Relaxed structures: Pd6NiAg

One point defect at a time was put into Pd6NiAg: Pd vacancy (next to 4 Ni and 8 Pd); Ag vacancy; Pd-on-Ag antisite. The perfect cell has 32 atoms. Its lattice was held, and the atoms relaxed.

Pd6NiAg (P4/mmm), spin-polarized, relaxed in r2SCAN:
{"group": "P4/mmm", "cell": {"a": 3.909, "c": 7.724}, "sites": [["Ag", "1b", 0, 0, 0.5], ["Ni", "1a", 0, 0, 0], ["Pd", "1c", 0.5, 0.5, 0], ["Pd", "1d", 0.5, 0.5, 0.5], ["Pd", "4i", 0, 0.5, 0.238]]}

A neutral Pd vacancy (next to 4 Ni and 8 Pd) in Pd6NiAg (P4/mmm), 32-atom cell, spin-polarized, relaxed in r2SCAN:
{"group": "I4/mmm", "cell": {"a": 7.819, "c": 15.448}, "sites": [["Ag", "8f", 0.25, 0.25, 0.25], ["Ni", "8h", 0.2495, 0.2495, 0.5], ["Pd", "2b", 0, 0, 0.5], ["Pd", "4c", 0, 0.5, 0], ["Pd", "4d", 0, 0.5, 0.25], ["Pd", "4e", 0, 0, 0.2484], ["Pd", "16n", 0, 0.2426, 0.1133], ["Pd", "16n", 0, 0.2517, 0.3806]]}

A neutral Pd vacancy (next to 4 Ni and 8 Pd) in Pd6NiAg (P4/mmm), 32-atom cell, spin-polarized, relaxed in PBEsol:
{"group": "I4/mmm", "cell": {"a": 7.716, "c": 15.406}, "sites": [["Ag", "8f", 0.25, 0.25, 0.25], ["Ni", "8h", 0.2487, 0.2487, 0.5], ["Pd", "2b", 0, 0, 0.5], ["Pd", "4c", 0, 0.5, 0], ["Pd", "4d", 0, 0.5, 0.25], ["Pd", "4e", 0, 0, 0.2487], ["Pd", "16n", 0, 0.2428, 0.1142], ["Pd", "16n", 0, 0.2519, 0.38]]}

A neutral Ag vacancy in Pd6NiAg (P4/mmm), 32-atom cell, spin-polarized, relaxed in r2SCAN:
{"group": "I4/mmm", "cell": {"a": 7.819, "c": 15.448}, "sites": [["Ag", "2b", 0, 0, 0.5], ["Ag", "4c", 0, 0.5, 0], ["Ni", "4d", 0, 0.5, 0.25], ["Ni", "4e", 0, 0, 0.2505], ["Pd", "8f", 0.25, 0.25, 0.25], ["Pd", "8h", 0.2433, 0.2433, 0], ["Pd", "16n", 0, 0.2456, 0.1294], ["Pd", "16n", 0, 0.2514, 0.3699]]}

A neutral Ag vacancy in Pd6NiAg (P4/mmm), 32-atom cell, spin-polarized, relaxed in PBEsol:
{"group": "I4/mmm", "cell": {"a": 7.716, "c": 15.406}, "sites": [["Ag", "2b", 0, 0, 0.5], ["Ag", "4c", 0, 0.5, 0], ["Ni", "4d", 0, 0.5, 0.25], ["Ni", "4e", 0, 0, 0.2507], ["Pd", "8f", 0.25, 0.25, 0.25], ["Pd", "8h", 0.2425, 0.2425, 0], ["Pd", "16n", 0, 0.2458, 0.1289], ["Pd", "16n", 0, 0.2513, 0.3706]]}

A neutral Pd-on-Ag antisite in Pd6NiAg (P4/mmm), 32-atom cell, spin-polarized, relaxed in r2SCAN:
{"group": "I4/mmm", "cell": {"a": 7.819, "c": 15.448}, "sites": [["Ag", "2b", 0, 0, 0.5], ["Ag", "4c", 0, 0.5, 0], ["Ni", "4d", 0, 0.5, 0.25], ["Ni", "4e", 0, 0, 0.2501], ["Pd", "2a", 0, 0, 0], ["Pd", "8f", 0.25, 0.25, 0.25], ["Pd", "8h", 0.2479, 0.2479, 0], ["Pd", "16n", 0, 0.2488, 0.1304], ["Pd", "16n", 0, 0.2501, 0.3692]]}

A neutral Pd-on-Ag antisite in Pd6NiAg (P4/mmm), 32-atom cell, spin-polarized, relaxed in PBEsol:
{"group": "I4/mmm", "cell": {"a": 7.716, "c": 15.406}, "sites": [["Ag", "2b", 0, 0, 0.5], ["Ag", "4c", 0, 0.5, 0], ["Ni", "4d", 0, 0.5, 0.25], ["Ni", "4e", 0, 0, 0.2501], ["Pd", "2a", 0, 0, 0], ["Pd", "8f", 0.25, 0.25, 0.25], ["Pd", "8h", 0.2482, 0.2482, 0], ["Pd", "16n", 0, 0.2489, 0.1298], ["Pd", "16n", 0, 0.25, 0.3698]]}
